Relaxed structures: ScIn3N4

One point defect at a time was put into ScIn3N4: Sc vacancy; Sc interstitial; H interstitial. The perfect cell has 32 atoms. Its lattice was held, and the atoms relaxed.

A neutral Sc vacancy in ScIn3N4 (Pm-3m), 32-atom cell, spin-polarized, relaxed in PBEsol (VASP):
{"group": "Im-3m", "cell": {"a": 9.226}, "sites": [["In", "24h", 0, 0.2457, 0.2457], ["N", "8c", 0.25, 0.25, 0.25], ["N", "12d", 0, 0.25, 0.5], ["N", "12e", 0, 0, 0.2669], ["Sc", "6b", 0, 0, 0.5]]}

A neutral Sc interstitial in ScIn3N4 (Pm-3m), 32-atom cell, relaxed in PBEsol (VASP):
33
Lattice="4.613 4.613 4.613 4.613 -4.613 -4.613 -4.613 4.613 -4.613" pbc="T T T"
N 0.183 0.086 -6.827
Sc 2.057 2.028 -5.062
N 2.287 -0.04 -4.684
N -0.01 2.259 -4.693
Sc 4.436 -0.058 -4.581
Sc -0.022 4.443 -4.618
In 3.375 3.506 -3.33
In 4.533 -2.397 -2.423
N 2.264 -2.203 -2.353
N 4.557 -0.18 -2.409
In 2.324 -0.038 -2.443
N -2.214 2.254 -2.364
In 0.011 2.304 -2.439
In -2.336 4.512 -2.421
N -0.175 4.549 -2.4
N 2.15 2.065 -2.284
In 4.903 1.895 -2.091
In 1.86 4.945 -2.015
Sc 0.269 0.213 -0.424
N 6.771 -0.096 -0.276
N -0.106 6.83 -0.152
N 2.321 -0.049 -0.097
N -0.031 2.284 -0.096
In 2.328 2.31 -0.113
Sc 4.559 4.515 -0.089
In 6.949 2.195 -0.005
N 4.615 2.257 0.015
N 2.279 4.604 0.045
In 2.257 6.951 0.012
N 2.264 2.243 2.124
In 4.499 2.347 2.235
In 2.346 4.501 2.206
N 4.604 4.584 2.155

A neutral H interstitial in ScIn3N4 (Pm-3m), 32-atom cell, relaxed in PBEsol (VASP):
33
Lattice="4.613 4.613 4.613 4.613 -4.613 -4.613 -4.613 4.613 -4.613" pbc="T T T"
N 0.033 0.012 -6.882
In 0.014 2.307 -6.913
N 2.315 2.299 -6.905
H 1.652 0.453 -5.026
In 2.303 -2.294 -4.632
N 2.442 -0.035 -4.577
In -2.303 2.345 -4.641
N 0.036 2.272 -4.62
In 2.358 2.458 -4.604
In -2.258 4.61 -2.438
N 2.312 -2.283 -2.322
In 2.305 0.026 -2.313
N 4.617 0.015 -2.314
In 6.894 0.025 -2.295
N -2.3 2.33 -2.326
In 0.01 2.319 -2.331
N 2.313 2.331 -2.325
In 4.623 2.336 -2.314
N 0.014 4.627 -2.328
In 2.309 4.649 -2.337
Sc 0.009 0.045 -0.023
N 2.316 0.018 -0.048
Sc 4.619 0.031 -0.035
N 6.929 0.06 -0.011
N 0.002 2.322 -0.009
In 2.28 2.3 -0.017
N 4.597 2.329 -0.004
Sc 0.055 4.643 -0.022
N 2.263 4.628 -0.009
Sc 4.34 4.57 0.046
N 0.014 6.947 -0.008
In 4.617 2.319 2.301
N 4.598 4.623 2.289
